Monoclinic Ti8CdCu3 from first principles

Ti8CdCu3 was built from Ti2Cu (I4/mmm) by replacing 25% of the Cu by Cd in an ordered pattern.

r2SCAN: meta-GGA DFT (VASP), gave the structure
PBEsol: plane-wave DFT (VASP), relaxed for itself
PET-MAD-S 1.6: machine-learned potential, relaxed for itself

Computing times, on virtual CPUs of a shared Intel Xeon server
Method | k-points | One run
r2SCAN (VASP) | 6×6×6 | 5.4 min on 16 CPUs
PBEsol (VASP) | 6×6×6 | 2.2 min on 8 CPUs
PET-MAD-S 1.6 | n/a | under 1 s on 1 CPU
One run is the wall time to compute the 12-atom cell from scratch, at fixed geometry with those k-points, plus any analysis of its bands, orbitals and charges, which differs between methods.

The density of states is a broadened average over interpolated bands, and can be 20% or more from the value at the Fermi level itself.

Method | Formation energy (eV/atom) | Volume per atom (Å³) | Bulk modulus (GPa) | Density of states within 0.4 eV of E_F (states/eV per atom)
r2SCAN | −0.076 | 16.01 | n/a | 0.79
PBEsol | −0.073 | 15.57 | n/a | 0.90
PET-MAD-S 1.6 | −0.069 | 15.97 | 111 | n/a

It has no band gap in r2SCAN, and the states at the Fermi level are mainly Ti d.

At 0 K, PET-MAD-S 1.6 finds no imaginary vibration at the zone centre.

data_Ti8CdCu3
_symmetry_space_group_name_H-M 'C2/m'
_symmetry_Int_Tables_number 12
_cell_length_a 8.37
_cell_length_b 8.35
_cell_length_c 5.88
_cell_angle_alpha 90
_cell_angle_beta 110.75
_cell_angle_gamma 90
loop_
_atom_site_label
_atom_site_fract_x
_atom_site_fract_y
_atom_site_fract_z
Ti1 0.1723 0 0.6641
Ti2 0.0827 0.2568 0.3295
Ti3 0.338 0 0.3228
Cd1 0 0 0
Cu1 0.25 0.25 0
Cu2 0 0.5 0